Relaxed structures: ZnCr2O2Se2

One point defect at a time was put into ZnCr2O2Se2: Cr vacancy (site 2 of 3); Cr vacancy (site 3 of 3); Se vacancy (site 1 of 3). The perfect cell has 28 atoms. Its lattice was held, and the atoms relaxed.

ZnCr2O2Se2 (Cm), spin-polarized, relaxed in PBEsol:
{"group": "Cm", "cell": {"a": 11.923, "b": 6.449, "c": 6.642, "beta": 121.86}, "sites": [["Cr", "2a", 0.1214, 0.5, 0.8854], ["Cr", "2a", 0.1477, 0.5, 0.3556], ["Cr", "4b", 0.3526, 0.2565, 0.3466], ["O", "2a", 0.3321, 0.5, 0.4944], ["O", "2a", 0.3458, 0, 0.1818], ["O", "4b", 0.1522, 0.283, 0.1405], ["Se", "2a", 0.3707, 0.5, 0.0687], ["Se", "2a", 0.3798, 0, 0.657], ["Se", "4b", 0.0978, 0.2569, 0.5854], ["Zn", "2a", 0.088, 0, 0.112], ["Zn", "2a", 0.2592, 0, 0.8503]]}

A neutral Cr vacancy (site 2 of 3) in ZnCr2O2Se2 (Cm), 28-atom cell, spin-polarized, relaxed in PBEsol:
27
Lattice="0 -6.4494 0 5.9565 3.2247 0.2471 -1.5175 -3.2247 11.2301" pbc="T T T"
Se 4.205 -3.225 0.65
O 1.469 -4.685 0.813
O 1.469 -1.764 0.813
Zn 0.689 0 0.752
O 3.369 0 1.27
Cr 2.91 -4.778 2.174
Cr 2.91 -1.672 2.174
O 2.54 -3.225 3.187
Se 5.016 -1.448 3.486
Se 5.016 1.448 3.486
Se 2.008 0 3.868
Zn -0.274 -6.449 4.795
Cr 4.077 0 5.228
Zn 2.786 -3.225 5.333
Se 0.377 -3.225 6.102
O 3.478 -5.033 6.493
O 3.478 -1.417 6.493
O -0.265 -6.449 6.698
Cr -0.911 -8.067 7.553
Cr -0.911 -4.832 7.553
Cr 2.568 -6.449 7.663
O 4.231 0 8.54
Se 1.139 -4.926 9.068
Se 1.139 -1.524 9.068
Se 4.274 -3.225 9.637
Zn 2.086 -3.225 10.614
Cr 0.275 -6.449 10.927

A neutral Cr vacancy (site 3 of 3) in ZnCr2O2Se2 (Cm), 28-atom cell, spin-polarized, relaxed in PBEsol:
27
Lattice="0 -6.4494 0 5.9565 3.2247 0.2471 -1.5175 -3.2247 11.2301" pbc="T T T"
Se 4.273 -3.225 0.533
O 1.351 -4.567 0.802
O 1.351 -1.883 0.802
O 3.475 0 1.093
Zn 0.613 0 1.161
Cr 2.973 -4.796 2.013
Cr 0.513 -3.225 1.969
Cr 2.973 -1.653 2.013
O 2.178 -3.225 2.826
Se 1.776 0 3.411
Se 4.846 -1.391 3.532
Se 4.846 1.391 3.532
Zn -0.286 -6.449 4.72
Se 0.312 -3.225 5.964
O -0.262 -6.449 6.6
Zn 2.531 -3.225 6.67
O 3.452 -4.906 6.87
O 3.452 -1.543 6.87
Cr -0.806 -8.069 7.519
Cr -0.806 -4.83 7.519
Cr 2.818 -6.449 7.674
O 4.424 0 8.596
Se 1.254 -4.922 8.96
Se 1.254 -1.528 8.96
Se 4.382 -3.225 9.564
Zn 2.165 -3.225 10.453
Cr 0.428 -6.449 10.665

A neutral Se vacancy (site 1 of 3) in ZnCr2O2Se2 (Cm), 28-atom cell, spin-polarized, relaxed in PBEsol:
27
Lattice="0 -6.4494 0 5.9565 3.2247 0.2471 -1.5175 -3.2247 11.2301" pbc="T T T"
Zn 0.579 0.104 0.358
Se 4.121 -3.138 0.621
O 1.33 -1.626 0.645
O 1.227 -4.574 0.751
O 3.754 0.034 1.326
Cr 0.112 -3.238 1.859
Cr 2.729 -1.561 1.999
Cr 2.799 -4.686 2.061
O 1.872 -3.132 2.718
Se 4.803 1.603 3.53
Se 2.004 0.015 3.751
Zn 0.155 -7.134 5.043
Cr 4 -0.041 5.175
Se 0.459 -3.206 5.947
Zn 2.842 -3.263 6.513
O 3.533 -1.439 6.608
O 3.56 -5.06 6.677
O -0.16 -6.485 6.764
Cr -0.778 -4.802 7.566
Cr -0.779 -8.135 7.657
Cr 2.687 -6.475 7.815
O 4.374 -0.041 8.667
Se 1.282 -4.835 8.98
Se 1.247 -1.581 9.101
Se 4.318 -3.213 9.519
Cr 0.372 -6.36 10.641
Zn 2.197 -3.228 10.655
